Relaxed structures: TaRh3

In TaRh3, one Ta atom in 8 was replaced by In or Sb. All runs used one cell of 32 atoms, in which the atoms and the lattice relaxed.

TaRh3 (Pm-3m), relaxed in TM (VASP):
{"group": "Pm-3m", "cell": {"a": 3.864}, "sites": [["Rh", "3c", 0, 0.5, 0.5], ["Ta", "1a", 0, 0, 0]]}

In substituting for Ta in TaRh3 (Pm-3m), 1 in 8, relaxed in r2SCAN (our DFT code):
{"group": "Pm-3m", "cell": {"a": 7.743}, "sites": [["In", "1a", 0, 0, 0], ["Rh", "12i", 0, 0.254, 0.254], ["Rh", "12j", 0.2506, 0.2506, 0.5], ["Ta", "1b", 0.5, 0.5, 0.5], ["Ta", "3c", 0, 0.5, 0.5], ["Ta", "3d", 0, 0, 0.5]]}

In substituting for Ta in TaRh3 (Pm-3m), 1 in 8, relaxed in PBEsol (our DFT code):
{"group": "Pm-3m", "cell": {"a": 7.706}, "sites": [["In", "1a", 0, 0, 0], ["Rh", "12i", 0, 0.2539, 0.2539], ["Rh", "12j", 0.2505, 0.2505, 0.5], ["Ta", "1b", 0.5, 0.5, 0.5], ["Ta", "3c", 0, 0.5, 0.5], ["Ta", "3d", 0, 0, 0.5]]}

In substituting for Ta in TaRh3 (Pm-3m), 1 in 8, relaxed in TM (VASP):
{"group": "Pm-3m", "cell": {"a": 7.741}, "sites": [["In", "1a", 0, 0, 0], ["Rh", "12i", 0, 0.2535, 0.2535], ["Rh", "12j", 0.2505, 0.2505, 0.5], ["Ta", "1b", 0.5, 0.5, 0.5], ["Ta", "3c", 0, 0.5, 0.5], ["Ta", "3d", 0, 0, 0.5]]}

In substituting for Ta in TaRh3 (Pm-3m), 1 in 8, relaxed in r2SCAN+SOC (our DFT code):
{"group": "Pm-3m", "cell": {"a": 7.742}, "sites": [["In", "1a", 0, 0, 0], ["Rh", "12i", 0, 0.254, 0.254], ["Rh", "12j", 0.2505, 0.2505, 0.5], ["Ta", "1b", 0.5, 0.5, 0.5], ["Ta", "3c", 0, 0.5, 0.5], ["Ta", "3d", 0, 0, 0.5]]}

In substituting for Ta in TaRh3 (Pm-3m), 1 in 8, relaxed in HSE06 (our DFT code):
{"group": "Pm-3m", "cell": {"a": 7.711}, "sites": [["In", "1a", 0, 0, 0], ["Rh", "12i", 0, 0.2541, 0.2541], ["Rh", "12j", 0.2505, 0.2505, 0.5], ["Ta", "1b", 0.5, 0.5, 0.5], ["Ta", "3c", 0, 0.5, 0.5], ["Ta", "3d", 0, 0, 0.5]]}

Sb substituting for Ta in TaRh3 (Pm-3m), 1 in 8, relaxed in r2SCAN (our DFT code):
{"group": "Pm-3m", "cell": {"a": 7.743}, "sites": [["Rh", "12i", 0, 0.2533, 0.2533], ["Rh", "12j", 0.2502, 0.2502, 0.5], ["Sb", "1a", 0, 0, 0], ["Ta", "1b", 0.5, 0.5, 0.5], ["Ta", "3c", 0, 0.5, 0.5], ["Ta", "3d", 0, 0, 0.5]]}

Sb substituting for Ta in TaRh3 (Pm-3m), 1 in 8, relaxed in PBEsol (our DFT code):
{"group": "Pm-3m", "cell": {"a": 7.706}, "sites": [["Rh", "12i", 0, 0.2532, 0.2532], ["Rh", "12j", 0.2502, 0.2502, 0.5], ["Sb", "1a", 0, 0, 0], ["Ta", "1b", 0.5, 0.5, 0.5], ["Ta", "3c", 0, 0.5, 0.5], ["Ta", "3d", 0, 0, 0.5]]}

Sb substituting for Ta in TaRh3 (Pm-3m), 1 in 8, relaxed in TM (VASP):
{"group": "Pm-3m", "cell": {"a": 7.74}, "sites": [["Rh", "12i", 0, 0.2527, 0.2527], ["Rh", "12j", 0.2501, 0.2501, 0.5], ["Sb", "1a", 0, 0, 0], ["Ta", "1b", 0.5, 0.5, 0.5], ["Ta", "3c", 0, 0.5, 0.5], ["Ta", "3d", 0, 0, 0.5]]}

Sb substituting for Ta in TaRh3 (Pm-3m), 1 in 8, relaxed in r2SCAN+SOC (our DFT code):
{"group": "Pm-3m", "cell": {"a": 7.743}, "sites": [["Rh", "12i", 0, 0.2534, 0.2534], ["Rh", "12j", 0.2502, 0.2502, 0.5], ["Sb", "1a", 0, 0, 0], ["Ta", "1b", 0.5, 0.5, 0.5], ["Ta", "3c", 0, 0.5, 0.5], ["Ta", "3d", 0, 0, 0.5]]}

Sb substituting for Ta in TaRh3 (Pm-3m), 1 in 8, relaxed in HSE06 (our DFT code):
{"group": "Pm-3m", "cell": {"a": 7.709}, "sites": [["Rh", "12i", 0, 0.2531, 0.2531], ["Rh", "12j", 0.2501, 0.2501, 0.5], ["Sb", "1a", 0, 0, 0], ["Ta", "1b", 0.5, 0.5, 0.5], ["Ta", "3c", 0, 0.5, 0.5], ["Ta", "3d", 0, 0, 0.5]]}
